Relaxed structures: GaSe

A second layer was laid on a sheet of GaSe, in different stackings. The atoms and the in-plane lattice relaxed, and the threefold axis kept the layers from sliding.

A sheet of GaSe, relaxed in PBE+D3(BJ) (GPAW):
4
Lattice="3.7761 0 0 -1.888 3.2702 0 0 0 17.8003" pbc="T T F"
Se 1.888 1.09 6.483
Ga 0 2.18 7.673
Ga 0 2.18 10.127
Se 1.888 1.09 11.318

A sheet of GaSe, relaxed in revPBE+D3(BJ) (VASP):
4
Lattice="3.7623 0 0 -1.8811 3.2582 0 0 0 17.8003" pbc="T T F"
Se 1.881 1.086 6.487
Ga 0 2.172 7.679
Ga 0 2.172 10.121
Se 1.881 1.086 11.313

A sheet of GaSe, two layers, parallel, Se over a hollow, relaxed in PBE+D3(BJ) (GPAW):
8
Lattice="3.7775 0 0 -1.8888 3.2714 0 0 0 25.6336" pbc="T T F"
Se 0 0 6.421
Ga 1.889 1.09 7.611
Ga 1.889 1.09 10.064
Se 0 0 11.25
Se 0 2.181 14.383
Ga 0 0 15.57
Ga 0 0 18.023
Se 0 2.181 19.212

A sheet of GaSe, two layers, parallel, Se over a hollow, relaxed in revPBE+D3(BJ) (VASP):
8
Lattice="3.7604 0 0 -1.8802 3.2566 0 0 0 25.6336" pbc="T T F"
Se 0 0 6.503
Ga 1.88 1.086 7.696
Ga 1.88 1.086 10.136
Se 0 0 11.32
Se 0 2.171 14.312
Ga 0 0 15.498
Ga 0 0 17.938
Se 0 2.171 19.131

A sheet of GaSe, two layers, turned 180°, Se over Ga, relaxed in PBE+D3(BJ) (GPAW):
8
Lattice="3.7762 0 0 -1.8881 3.2703 0 0 0 25.6336" pbc="T T F"
Se 0 0 6.399
Ga 1.888 1.09 7.589
Ga 1.888 1.09 10.042
Se 0 0 11.23
Se 1.888 1.09 14.404
Ga 0 0 15.591
Ga 0 0 18.045
Se 1.888 1.09 19.235

A sheet of GaSe, two layers, turned 180°, Se over Ga, relaxed in revPBE+D3(BJ) (VASP):
8
Lattice="3.7586 0 0 -1.8793 3.2551 0 0 0 25.6336" pbc="T T F"
Se 0 0 6.474
Ga 1.879 1.085 7.667
Ga 1.879 1.085 10.107
Se 0 0 11.294
Se 1.879 1.085 14.34
Ga 0 0 15.527
Ga 0 0 17.967
Se 1.879 1.085 19.16

A sheet of GaSe, two layers, turned 180°, Se over Se, relaxed in PBE+D3(BJ) (GPAW):
8
Lattice="3.7733 0 0 -1.8866 3.2678 0 0 0 26.3336" pbc="T T F"
Se 0 0 6.445
Ga 1.887 1.089 7.636
Ga 1.887 1.089 10.089
Se 0 0 11.281
Se 0 0 15.053
Ga 0 2.179 16.244
Ga 0 2.179 18.697
Se 0 0 19.889

A sheet of GaSe, two layers, turned 180°, Se over Se, relaxed in revPBE+D3(BJ) (VASP):
8
Lattice="3.7558 0 0 -1.8779 3.2526 0 0 0 26.3336" pbc="T T F"
Se 0 0 6.509
Ga 1.878 1.084 7.704
Ga 1.878 1.084 10.144
Se 0 0 11.337
Se 0 0 14.997
Ga 0 2.168 16.189
Ga 0 2.168 18.63
Se 0 0 19.824

A sheet of GaSe, two layers, turned 180°, Se over a hollow, relaxed in PBE+D3(BJ) (GPAW):
8
Lattice="3.7794 0 0 -1.8897 3.273 0 0 0 25.6336" pbc="T T F"
Se 0 0 6.442
Ga 1.89 1.091 7.631
Ga 1.89 1.091 10.085
Se 0 0 11.269
Se 0 2.182 14.364
Ga 1.89 1.091 15.549
Ga 1.89 1.091 18.002
Se 0 2.182 19.191

A sheet of GaSe, two layers, turned 180°, Se over a hollow, relaxed in revPBE+D3(BJ) (VASP):
8
Lattice="3.7625 0 0 -1.8812 3.2584 0 0 0 25.6336" pbc="T T F"
Se 0 0 6.53
Ga 1.881 1.086 7.721
Ga 1.881 1.086 10.162
Se 0 0 11.344
Se 0 2.172 14.29
Ga 1.881 1.086 15.472
Ga 1.881 1.086 17.912
Se 0 2.172 19.104
